Monoclinic Na5BiF8 from first principles

Na5BiF8 was built from Ag5InF8 (C2/m) by replacing In by Bi, then replacing Ag by Na.

Method
r2SCAN: meta-GGA DFT (our DFT code), gave the structure
HSE06: hybrid DFT (VASP), at the r2SCAN geometry
PBEsol: plane-wave DFT (our DFT code), relaxed for itself

Computing times, on virtual CPUs of a shared AMD EPYC server
Method | k-points | One run
r2SCAN (our DFT code) | 5×5×4 | 65 s on 1 CPU
PBEsol (our DFT code) | 5×5×4 | 50 s on 1 CPU
HSE06 (VASP) | 3×3×2 | not given
HSE12s+SOC (our DFT code) | 3×3×2 | 3.4 min on 2 CPUs
HSE06+BSE (VASP) | 4×4×4 | not given
One run is the wall time to compute the 14-atom cell from scratch, at fixed geometry with those k-points, plus any analysis of its bands, orbitals and charges, which differs between methods. The time of a method with +BSE in its name includes its semilocal bands and screening, but not the run whose gap it borrows.

The cell's proportions changed by 36% as it relaxed. To within 0.02 Å, the relaxed crystal has the higher symmetry R-3m. In a test of crystals so near a higher symmetry, about one in twenty had stopped over 1 meV per atom short of its minimum. Spin-orbit coupling is left out of the properties listed below, though the crystal holds Bi.

Properties
Property | r2SCAN | HSE06 | PBEsol
Band gap (eV) | 5.38 | 6.33 | 4.85
Formation energy (eV/atom) | −2.796 | n/a | −2.597
Volume per atom (Å³) | 15.56 | n/a | 15.88
Mean static permittivity | 6.3 | n/a | 6.0
Bulk modulus (GPa) | n/a | n/a | 33
Harmonic-mean electron mass (m_e) | n/a | n/a | 1.198

In r2SCAN the gap is indirect; the valence edge is mainly F p and Bi s; the conduction edge is mainly Bi p and Na s. Excitons were added by the Bethe-Salpeter equation (HSE06+BSE, in VASP), on r2SCAN bands moved rigidly to the gap of HSE06. In tests, such excitons' binding energies lay 10 to 90% above those of published calculations. The ions are held still. In a polar crystal their screening weakens the real binding, at times severalfold if it is well under 1 eV. The equation's k-mesh and limited bands can put its refractive index 5% off, or 10% near the absorption edge. HSE06's gap is often 1 to 3 eV too narrow in a wide-gap crystal, and about 1 eV in a thin film, which puts the excitons too low by as much, and an index up to 15% too high. In HSE06+BSE, the lowest direct exciton's binding energy is 2.41 eV, the lowest bright exciton's energy is 4.02 eV and the mean refractive index at 589 nm is 1.55. The binding energy counts from the smallest direct gap, and that exciton is bright.

Stability
At 0 K, r2SCAN finds no imaginary vibration at the zone centre.

Structure
The crystal is monoclinic (C2/m). Its primitive cell in extended XYZ format, in Å:
14
Lattice="5.7791 -3.3391 0.2004 5.7791 3.3391 0.2004 -4.0496 0 5.5039" pbc="T T T"
F -0.294 0 4.207
F 7.803 0 1.697
F 1.886 0 1.246
F 5.623 0 4.658
F 4.693 -1.797 1.59
F 2.816 1.797 4.315
F 2.816 -1.797 4.315
F 4.693 1.797 1.59
Na 0 0 0
Na 2.89 1.67 0.1
Na 2.89 -1.67 0.1
Na 1.809 0 3.443
Na 5.7 0 2.461
Bi -2.025 0 2.752

Bi has 6 F at 2.26 Å.